Relaxed structures: Nb6AlSn

In Nb6AlSn, every Sn atom was replaced by Ga, In or Pb. Each began in the structure of Nb6AlSn, and the atoms and the lattice relaxed within its symmetry.

Nb6AlSn (Pm-3), relaxed in mBEEF (VASP):
{"group": "Pm-3", "cell": {"a": 5.203}, "sites": [["Al", "1b", 0.5, 0.5, 0.5], ["Nb", "6f", 0, 0.5, 0.2581], ["Sn", "1a", 0, 0, 0]]}

Nb6AlSn (Pm-3), relaxed in HSE06 (VASP):
{"group": "Pm-3", "cell": {"a": 5.216}, "sites": [["Al", "1b", 0.5, 0.5, 0.5], ["Nb", "6f", 0, 0.5, 0.2606], ["Sn", "1a", 0, 0, 0]]}

Nb6AlGa (Pm-3), relaxed in mBEEF (VASP):
{"group": "Pm-3", "cell": {"a": 5.134}, "sites": [["Al", "1b", 0.5, 0.5, 0.5], ["Ga", "1a", 0, 0, 0], ["Nb", "6f", 0, 0.5, 0.2534]]}

Nb6AlIn (Pm-3), relaxed in r2SCAN (VASP):
{"group": "Pm-3", "cell": {"a": 5.242}, "sites": [["Al", "1b", 0.5, 0.5, 0.5], ["In", "1a", 0, 0, 0], ["Nb", "6f", 0, 0.5, 0.2592]]}

Nb6AlIn (Pm-3), relaxed in mBEEF (VASP):
{"group": "Pm-3", "cell": {"a": 5.207}, "sites": [["Al", "1b", 0.5, 0.5, 0.5], ["In", "1a", 0, 0, 0], ["Nb", "6f", 0, 0.5, 0.259]]}

Nb6AlIn (Pm-3), relaxed in HSE06 (VASP):
{"group": "Pm-3", "cell": {"a": 5.217}, "sites": [["Al", "1b", 0.5, 0.5, 0.5], ["In", "1a", 0, 0, 0], ["Nb", "6f", 0, 0.5, 0.2627]]}

Nb6AlPb (Pm-3), relaxed in mBEEF (VASP):
{"group": "Pm-3", "cell": {"a": 5.23}, "sites": [["Al", "1b", 0.5, 0.5, 0.5], ["Nb", "6f", 0, 0.5, 0.26], ["Pb", "1a", 0, 0, 0]]}

Nb6AlPb (Pm-3), relaxed in HSE06 (VASP):
{"group": "Pm-3", "cell": {"a": 5.24}, "sites": [["Al", "1b", 0.5, 0.5, 0.5], ["Nb", "6f", 0, 0.5, 0.2624], ["Pb", "1a", 0, 0, 0]]}

Nb6AlGa (Pm-3), held on the lattice of Nb6AlSn, relaxed in r2SCAN (VASP):
{"group": "Pm-3", "cell": {"a": 5.241}, "sites": [["Al", "1b", 0.5, 0.5, 0.5], ["Ga", "1a", 0, 0, 0], ["Nb", "6f", 0, 0.5, 0.2528]]}

Nb6AlGa (Pm-3), held on the lattice of Nb6AlSn, relaxed in PBEsol (GPAW):
{"group": "Pm-3", "cell": {"a": 5.197}, "sites": [["Al", "1b", 0.5, 0.5, 0.5], ["Ga", "1a", 0, 0, 0], ["Nb", "6f", 0, 0.5, 0.253]]}

Nb6AlGa (Pm-3), held on the lattice of Nb6AlSn, relaxed in mBEEF (VASP):
{"group": "Pm-3", "cell": {"a": 5.203}, "sites": [["Al", "1b", 0.5, 0.5, 0.5], ["Ga", "1a", 0, 0, 0], ["Nb", "6f", 0, 0.5, 0.2534]]}

Nb6AlGa (Pm-3), held on the lattice of Nb6AlSn, relaxed in HSE06 (VASP):
{"group": "Pm-3", "cell": {"a": 5.215}, "sites": [["Al", "1b", 0.5, 0.5, 0.5], ["Ga", "1a", 0, 0, 0], ["Nb", "6f", 0, 0.5, 0.2538]]}
